Relaxed structures: W2PtAl5

In W2PtAl5, every Al atom was replaced by Si, Ga or Ge. Each began in the structure of W2PtAl5, and the atoms and the lattice relaxed within its symmetry.

W2PtGa5 (P4/mmm), held on the lattice of W2PtAl5, relaxed in PBEsol (Quantum ESPRESSO):
{"group": "P4/mmm", "cell": {"a": 3.833, "c": 8.148}, "sites": [["Ga", "1c", 0.5, 0.5, 0], ["Ga", "4i", 0, 0.5, 0.2589], ["Pt", "1b", 0, 0, 0.5], ["W", "1a", 0, 0, 0], ["W", "1d", 0.5, 0.5, 0.5]]}
